Relaxed structures: MoCr3O8

Hydrostatic pressure was applied to MoCr3O8. The atoms and the lattice relaxed at each pressure.

MoCr3O8 (Cmmm), at 1.5 GPa, spin-polarized, relaxed in PBE (Quantum ESPRESSO):
{"group": "Cmmm", "cell": {"a": 6.37, "b": 6.477, "c": 5.915}, "sites": [["Cr", "2d", 0, 0, 0.5], ["Cr", "4l", 0, 0.5, 0.2564], ["Mo", "2a", 0, 0, 0], ["O", "4g", 0.195, 0.5, 0], ["O", "4h", 0.1974, 0.5, 0.5], ["O", "8n", 0, 0.1974, 0.2447]]}

MoCr3O8 (Cmmm), at 3 GPa, spin-polarized, relaxed in PBE (Quantum ESPRESSO):
{"group": "Cmmm", "cell": {"a": 6.355, "b": 6.458, "c": 5.906}, "sites": [["Cr", "2d", 0, 0, 0.5], ["Cr", "4l", 0, 0.5, 0.2565], ["Mo", "2a", 0, 0, 0], ["O", "4g", 0.1949, 0.5, 0], ["O", "4h", 0.1976, 0.5, 0.5], ["O", "8n", 0, 0.1977, 0.245]]}

MoCr3O8 (Cmmm), at 6 GPa, spin-polarized, relaxed in PBE (Quantum ESPRESSO):
{"group": "Cmmm", "cell": {"a": 6.326, "b": 6.423, "c": 5.89}, "sites": [["Cr", "2d", 0, 0, 0.5], ["Cr", "4l", 0, 0.5, 0.2566], ["Mo", "2a", 0, 0, 0], ["O", "4g", 0.1947, 0.5, 0], ["O", "4h", 0.1979, 0.5, 0.5], ["O", "8n", 0, 0.1981, 0.2457]]}
